Relaxed structures: GeSi2C2Sn

In GeSi2C2Sn, one C atom in 8 (next to 4 Si) was replaced by B, N or P. All runs used one cell of 24 atoms, in which the atoms and the lattice relaxed.

GeSi2C2Sn (P3m1), relaxed in r2SCAN (VASP):
{"group": "P3m1", "cell": {"a": 3.512, "c": 8.724}, "sites": [["C", "1a", 0, 0, 0.9598], ["C", "1c", "2/3", "1/3", 0.6817], ["Ge", "1b", "1/3", "2/3", 0.3479], ["Si", "1a", 0, 0, 0.7471], ["Si", "1c", "2/3", "1/3", 0.4641], ["Sn", "1b", "1/3", "2/3", 0.0494]]}

B substituting for C (next to 4 Si) in GeSi2C2Sn (P3m1), 1 in 8, relaxed in r2SCAN (VASP):
{"group": "P3m1", "cell": {"a": 7.015, "c": 8.824}, "sites": [["B", "1a", 0, 0, 0.683], ["C", "1c", "2/3", "1/3", 0.9568], ["C", "3d", 0.0018, 0.5009, 0.6836], ["C", "3d", 0.1689, 0.3379, 0.9613], ["Ge", "1b", "1/3", "2/3", 0.3497], ["Ge", "3d", 0.3366, 0.1683, 0.3422], ["Si", "1a", 0, 0, 0.4603], ["Si", "1c", "2/3", "1/3", 0.7472], ["Si", "3d", 0.1673, 0.3346, 0.7479], ["Si", "3d", 0.5003, 0.0006, 0.47], ["Sn", "1b", "1/3", "2/3", 0.0532], ["Sn", "3d", 0.3337, 0.1669, 0.0449]]}

B substituting for C (next to 4 Si) in GeSi2C2Sn (P3m1), 1 in 8, relaxed in PBEsol (VASP):
{"group": "P3m1", "cell": {"a": 6.983, "c": 8.828}, "sites": [["B", "1a", 0, 0, 0.6841], ["C", "1c", "2/3", "1/3", 0.9568], ["C", "3d", 0.0017, 0.5008, 0.685], ["C", "3d", 0.169, 0.3381, 0.9612], ["Ge", "1b", "1/3", "2/3", 0.3493], ["Ge", "3d", 0.3366, 0.1683, 0.3406], ["Si", "1a", 0, 0, 0.4614], ["Si", "1c", "2/3", "1/3", 0.7467], ["Si", "3d", 0.1676, 0.3352, 0.7474], ["Si", "3d", 0.5006, 0.0012, 0.4712], ["Sn", "1b", "1/3", "2/3", 0.0533], ["Sn", "3d", 0.3336, 0.1668, 0.0441]]}

N substituting for C (next to 4 Si) in GeSi2C2Sn (P3m1), 1 in 8, relaxed in r2SCAN (VASP):
24
Lattice="7.1492 -0.1447 -0.0269 -3.6999 6.119 0.0269 -0.0325 0.0188 8.6011" pbc="T T T"
Sn 3.439 1.947 0.364
Sn 1.614 5.039 0.396
Sn -1.945 5.15 0.391
Sn -0.128 2.062 0.508
Ge 0.333 1.796 3.048
Ge 3.47 1.91 3.04
Ge 1.611 5.041 2.987
Ge -1.897 5.141 3.066
Si 5.439 1.004 3.928
Si -0.127 3.889 3.955
Si 3.412 4.001 3.955
Si 2.262 0.682 4.663
C 5.383 0.903 5.827
C 3.405 4.005 5.83
N 1.156 1.321 5.873
C -0.069 3.988 5.854
Si 0.081 5.924 6.271
Si 7.011 0.035 6.404
Si 5.264 2.932 6.418
Si 1.497 3.012 6.431
C 3.51 -0.038 8.107
C 7.067 -0.074 8.236
C 1.62 3.018 8.263
C 5.211 2.963 8.271

N substituting for C (next to 4 Si) in GeSi2C2Sn (P3m1), 1 in 8, relaxed in PBEsol (VASP):
24
Lattice="7.1137 -0.1648 -0.0097 -3.6996 6.0782 0.0097 -0.0119 0.0069 8.602" pbc="T T T"
Sn 3.411 1.92 0.359
Sn 1.59 4.992 0.403
Sn -1.953 5.116 0.369
Sn -0.142 2.05 0.499
Ge 0.438 1.715 3.02
Ge 3.417 1.909 3.03
Ge 1.504 5.042 2.998
Ge -1.94 5.116 3.039
Si 5.436 1.065 3.953
Si -0.2 3.79 3.962
Si 3.32 3.993 3.965
Si 2.328 0.624 4.697
C 3.373 3.963 5.844
C 5.387 0.883 5.852
N 1.19 1.281 5.862
C -0.066 3.923 5.861
Si 0.116 5.843 6.275
Si 7.001 -0.024 6.411
Si -1.852 3.037 6.428
Si 1.526 2.98 6.421
C 3.523 -0.066 8.119
C 7.055 -0.107 8.252
C 5.194 2.912 8.279
C 1.625 2.974 8.261

P substituting for C (next to 4 Si) in GeSi2C2Sn (P3m1), 1 in 8, relaxed in r2SCAN (VASP):
{"group": "P3m1", "cell": {"a": 7.182, "c": 8.739}, "sites": [["C", "1c", "2/3", "1/3", 0.9534], ["C", "3d", 0.0176, 0.5088, 0.685], ["C", "3d", 0.1695, 0.3391, 0.9654], ["Ge", "1b", "1/3", "2/3", 0.3555], ["Ge", "3d", 0.3476, 0.1738, 0.3466], ["P", "1a", 0, 0, 0.677], ["Si", "1a", 0, 0, 0.4223], ["Si", "1c", "2/3", "1/3", 0.7408], ["Si", "3d", 0.0025, 0.5013, 0.4671], ["Si", "3d", 0.1881, 0.3761, 0.7541], ["Sn", "1b", "1/3", "2/3", 0.0616], ["Sn", "3d", 0.3369, 0.1684, 0.0448]]}

P substituting for C (next to 4 Si) in GeSi2C2Sn (P3m1), 1 in 8, relaxed in PBEsol (VASP):
{"group": "P3m1", "cell": {"a": 7.143, "c": 8.743}, "sites": [["C", "1c", "2/3", "1/3", 0.9529], ["C", "3d", 0.0133, 0.5067, 0.6866], ["C", "3d", 0.1695, 0.3391, 0.9658], ["Ge", "1b", "1/3", "2/3", 0.3557], ["Ge", "3d", 0.349, 0.1745, 0.3443], ["P", "1a", 0, 0, 0.6779], ["Si", "1a", 0, 0, 0.4223], ["Si", "1c", "2/3", "1/3", 0.7396], ["Si", "3d", 0.0013, 0.5007, 0.4691], ["Si", "3d", 0.1882, 0.3764, 0.754], ["Sn", "1b", "1/3", "2/3", 0.0615], ["Sn", "3d", 0.337, 0.1685, 0.0435]]}
